Crystal record: Au6Sn2Bi3Sb (Amm2)

Au6Sn2Bi3Sb was derived from Au3SnSb2 (I4/mmm) by replacing 75% of the Sb by Bi in an ordered pattern.

Method
Structure relaxed by r2SCAN in a DFT program. Relaxed separately: PBEsol and the machine-learned potential MACE-MPA-0.

Computing times, on virtual CPUs of a shared AMD EPYC server
Method | k-points | One run
r2SCAN | 5×5×5 | 2.4 min on 1 CPU
PBEsol | 5×5×5 | 89 s on 1 CPU
MACE-MPA-0 | n/a | under 1 s on 1 CPU
One run is the wall time to compute the 12-atom cell from scratch, at fixed geometry with those k-points, plus any analysis of its bands, orbitals and charges, which differs between methods.

The density of states is a broadened average over interpolated bands, and can be 20% or more from the value at the Fermi level itself.

Properties
Formation energy (eV/atom): r2SCAN gives −0.015, PBEsol gives −0.048, MACE-MPA-0 gives −0.071
Volume per atom (Å³): r2SCAN gives 24.43, PBEsol gives 23.80, MACE-MPA-0 gives 25.29
Bulk modulus (GPa): PBEsol gives 85, MACE-MPA-0 gives 64
Density of states within 0.4 eV of E_F (states/eV per atom): r2SCAN gives 0.43, PBEsol gives 0.44
Shear modulus (GPa): PBEsol gives 18, MACE-MPA-0 gives 11
Debye temperature from elasticity (K): PBEsol gives 139, MACE-MPA-0 gives 110

It has no band gap in r2SCAN.

Stability
At 0 K, r2SCAN finds no imaginary vibration at the zone centre.

Structure
The crystal is orthorhombic (Amm2). Its primitive cell in extended XYZ format, in Å:
12
Lattice="4.1057 4.1057 0 4.1056 -4.1056 0 -2.0528 -2.0528 -8.6943" pbc="T T T"
Sn 0 0 -8.573
Sn 4.106 0 -8.663
Bi 2.053 2.053 -5.933
Bi 2.053 -2.053 -5.865
Bi 4.106 0 -2.915
Sb 0 0 -2.869
Au 0 0 -0.103
Au 4.106 0 -0.042
Au 2.053 2.053 -2.81
Au 2.053 -2.053 -2.831
Au 4.106 0 -5.844
Au 0 0 -5.717